Relaxed structures: Ta4N5

The amount of Ca in Ta4N5 was varied, by putting it in place of one Ta atom in cells of 36 and 9 atoms. In each cell the atoms and the lattice relaxed.

Ta4N5 (I4/m), relaxed in r2SCAN+SOC:
{"group": "I4/m", "cell": {"a": 6.863, "c": 4.265}, "sites": [["N", "2a", 0, 0, 0], ["N", "8h", 0.0917, 0.3088, 0.5], ["Ta", "8h", 0.1054, 0.2828, 0]]}

Ta4N5 (I4/m), relaxed in HSE03:
{"group": "I4/m", "cell": {"a": 6.842, "c": 4.261}, "sites": [["N", "2a", 0, 0, 0], ["N", "8h", 0.0916, 0.3083, 0.5], ["Ta", "8h", 0.1052, 0.2833, 0]]}

Ca substituting for Ta in Ta4N5 (I4/m), 6.25% Ca, relaxed in r2SCAN:
36
Lattice="-6.9423 -0.001 4.2672 0.001 6.8841 -4.2672 -0.001 -6.8841 -4.2672" pbc="T T T"
N -2.166 -0.638 -6.397
N -0.637 2.138 -6.408
Ta -0.721 -4.992 -4.267
N -1.334 -2.805 -4.267
N -4.107 -1.42 -4.267
Ta -2.013 -0.734 -4.267
N -0.035 -0.002 -4.267
Ca -4.907 0.738 -4.267
N -2.707 1.335 -4.267
Ta -0.675 1.956 -4.267
N -1.307 4.07 -4.267
Ta -5.438 -4.129 -2.182
Ta -4.2 -1.485 -2.155
Ta -2.728 1.501 -2.156
Ta -2.729 -5.383 -2.111
N -3.471 -3.453 -2.129
Ta -1.531 -2.715 -2.144
N -6.328 -2.109 -2.119
N -2.166 -0.638 -2.137
N -0.637 2.138 -2.126
Ta -5.437 2.755 -2.085
N -3.469 3.432 -2.138
Ta -1.53 4.169 -2.123
Ta -4.199 5.4 -2.112
N -4.698 0.674 -2.042
N -5.711 -4.022 0
Ta -6.226 -1.964 0
N -4.157 -1.343 0
Ta -2.025 -0.747 0
N -0.087 -0.036 0
Ta -5.019 0.706 0
N -2.804 1.301 0
N -5.55 2.795 0
Ta -6.243 4.922 0
N -4.698 0.674 2.042
N -6.328 -2.109 2.119

Ca substituting for Ta in Ta4N5 (I4/m), 6.25% Ca, relaxed in PBEsol:
36
Lattice="-6.8885 -0.0028 4.2669 0.0028 6.8328 -4.2669 -0.0028 -6.8328 -4.2669" pbc="T T T"
N -2.134 -0.634 -6.396
N -0.623 2.1 -6.403
Ta -0.727 -4.924 -4.267
N -1.343 -2.792 -4.267
N -4.081 -1.426 -4.267
Ta -2.004 -0.725 -4.267
N -0.027 0.013 -4.267
Ca -4.871 0.723 -4.267
N -2.689 1.339 -4.267
Ta -0.67 1.966 -4.267
N -1.323 4.05 -4.267
Ta -5.41 -4.106 -2.171
Ta -4.17 -1.46 -2.152
Ta -2.701 1.481 -2.154
Ta -2.704 -5.352 -2.113
N -3.445 -3.423 -2.129
Ta -1.495 -2.696 -2.146
N -6.274 -2.073 -2.119
N -2.134 -0.634 -2.138
N -4.685 0.663 -2.055
N -0.623 2.1 -2.131
Ta -5.408 2.726 -2.096
N -3.442 3.41 -2.138
Ta -1.492 4.137 -2.121
Ta -4.167 5.373 -2.115
N -5.658 -4.001 0
Ta -6.184 -1.946 0
N -4.123 -1.358 0
Ta -2.039 -0.755 0
N -0.111 -0.044 0
Ta -4.944 0.706 0
N -2.79 1.306 0
N -5.481 2.771 0
Ta -6.174 4.849 0
N -6.274 -2.073 2.119
N -4.685 0.663 2.055

Ca substituting for Ta in Ta4N5 (I4/m), 6.25% Ca, relaxed in r2SCAN+SOC:
36
Lattice="-6.9435 -0.001 4.2637 0.001 6.886 -4.2637 -0.001 -6.886 -4.2637" pbc="T T T"
N -2.167 -0.639 -6.393
N -0.638 2.14 -6.403
Ta -0.721 -4.995 -4.264
N -1.334 -2.805 -4.264
N -4.108 -1.42 -4.264
Ta -2.011 -0.734 -4.264
N -0.035 -0.004 -4.264
Ca -4.907 0.739 -4.264
N -2.707 1.334 -4.264
Ta -0.675 1.953 -4.264
N -1.307 4.069 -4.264
Ta -5.437 -4.131 -2.181
Ta -4.201 -1.485 -2.152
Ta -2.729 1.502 -2.153
Ta -2.73 -5.384 -2.111
N -3.471 -3.454 -2.127
Ta -1.532 -2.717 -2.142
N -6.328 -2.112 -2.118
N -2.167 -0.639 -2.135
N -0.638 2.14 -2.124
Ta -5.436 2.755 -2.083
N -3.47 3.432 -2.137
Ta -1.531 4.169 -2.121
Ta -4.199 5.401 -2.111
N -4.698 0.675 -2.039
N -5.713 -4.022 0
Ta -6.228 -1.965 0
N -4.158 -1.341 0
Ta -2.019 -0.743 0
N -0.083 -0.034 0
Ta -5.022 0.705 0
N -2.806 1.301 0
N -5.554 2.796 0
Ta -6.251 4.931 0
N -4.698 0.675 2.039
N -6.328 -2.112 2.118

Ca substituting for Ta in Ta4N5 (I4/m), 25% Ca, relaxed in r2SCAN:
9
Lattice="0 0 -4.2858 3.6675 -3.6635 -2.1429 -3.6583 -3.6541 2.1429" pbc="T T T"
N 1.082 -4.324 -4.286
Ta 0.809 -2.2 -4.286
N -0.77 -5.118 -2.143
Ta 1.223 -4.474 -2.143
Ca -1.453 -2.863 -2.143
N 0.949 -2.325 -2.143
Ta -0.625 -5.627 0
N -1.175 -2.31 0
N -0.002 -0.029 0

Ca substituting for Ta in Ta4N5 (I4/m), 25% Ca, relaxed in PBEsol (doubtful: this method may have relaxed the cell to another structure than the given one):
9
Lattice="0 0 -4.3321 3.5403 -3.4306 -2.166 -3.553 -3.4435 2.166" pbc="T T T"
N 1.245 -4.051 -4.332
Ta 0.719 -1.977 -4.332
N -0.687 -4.87 -2.166
Ta 1.392 -4.181 -2.166
N 3.395 -3.459 -2.166
Ca -1.458 -2.718 -2.166
N 0.818 -2.088 -2.166
Ta -0.706 -4.974 0
N -1.228 -2.609 0

Ca substituting for Ta in Ta4N5 (I4/m), 25% Ca, relaxed in r2SCAN+SOC:
9
Lattice="0 0 -4.2826 3.6668 -3.6633 -2.1413 -3.6577 -3.654 2.1413" pbc="T T T"
N 1.079 -4.323 -4.283
Ta 0.809 -2.196 -4.283
N -0.77 -5.117 -2.141
Ta 1.224 -4.474 -2.141
Ca -1.452 -2.863 -2.141
N 0.949 -2.326 -2.141
Ta -0.625 -5.628 0
N -1.176 -2.31 0
N -0.001 -0.031 0

Ca substituting for Ta in Ta4N5 (I4/m), 25% Ca, relaxed in HSE03:
9
Lattice="0 0 -4.2722 3.6635 -3.6683 -2.1361 -3.6522 -3.6568 2.1361" pbc="T T T"
N 1.074 -4.327 -4.272
Ta 0.813 -2.206 -4.272
N 0.001 -0.031 -4.272
N -0.771 -5.118 -2.136
Ta 1.222 -4.478 -2.136
Ca -1.45 -2.865 -2.136
N 0.946 -2.335 -2.136
Ta -0.621 -5.641 0
N -1.168 -2.299 0

Ca substituting for Ta in Ta4N5 (I4/m), 25% Ca, relaxed in HSE06:
9
Lattice="0 0 -4.2671 3.6621 -3.6738 -2.1335 -3.6489 -3.6604 2.1335" pbc="T T T"
N 1.072 -4.328 -4.267
Ta 0.814 -2.203 -4.267
N 0.004 -0.035 -4.267
N -0.774 -5.12 -2.134
Ta 1.219 -4.487 -2.134
Ca -1.448 -2.869 -2.134
N 0.947 -2.345 -2.134
Ta -0.614 -5.654 0
N -1.167 -2.297 0
